PtCo (C2/m)

This crystal was built from RuCo (C2/m; itself made from Ru by substitution) by replacing Ru by Pt.

Method
VASP relaxed the cell in PBE, with PBE PAW potentials (Co, Pt), a 450 eV cutoff, Gaussian smearing of 0.1 eV. A copy was also relaxed with the machine-learned potential MACE-MPA-0.

Computing times, on virtual CPUs of a shared server
Method | k-points | One run
PBE (VASP) | 14×9×14 | 2.8 min on 8 CPUs
MACE-MPA-0 | n/a | under 1 s on 1 CPU
One run is the wall time to compute the 4-atom cell from scratch, at fixed geometry with those k-points, plus any analysis of its bands, orbitals and charges, which differs between methods.

The density of states is a broadened average over interpolated bands, and can be 20% or more from the value at the Fermi level itself. The Fermi velocity is from interpolated bands, which at times puts it 10 to 20% too low. Bulk PtCo was computed with parallel spins. At its relaxed geometry under PBE, one antiparallel start ends about 210 meV per magnetic atom higher, and no other order was tried.

Properties
Property | PBE | MACE-MPA-0
Formation energy (eV/atom) | −0.059 | −0.065
Spin moment per atom (μB) | 1.13 | n/a
Volume per atom (Å³) | 13.50 | 13.48
Bulk modulus (GPa) | n/a | 236
Density of states at E_F (states/eV per atom) | 0.99 | n/a
Mean Fermi velocity (10⁵ m/s) | 3.2 | n/a

It has no band gap in PBE, and the states at the Fermi level are mainly Co d and Pt d.

Stability
At 0 K, MACE-MPA-0 finds no imaginary vibration in a supercell of 64 atoms.

Structure
The crystal is monoclinic (C2/m). Its primitive cell in extended XYZ format, in Å:
4
Lattice="-2.697 0 0 0 -2.0208 -4.1203 1.3485 -4.7966 0.1268" pbc="T T T"
Co -1.348 -5.14 -3.239
Co 0 -1.677 -0.755
Pt -1.348 -2.547 -2.859
Pt 0 -4.27 -1.135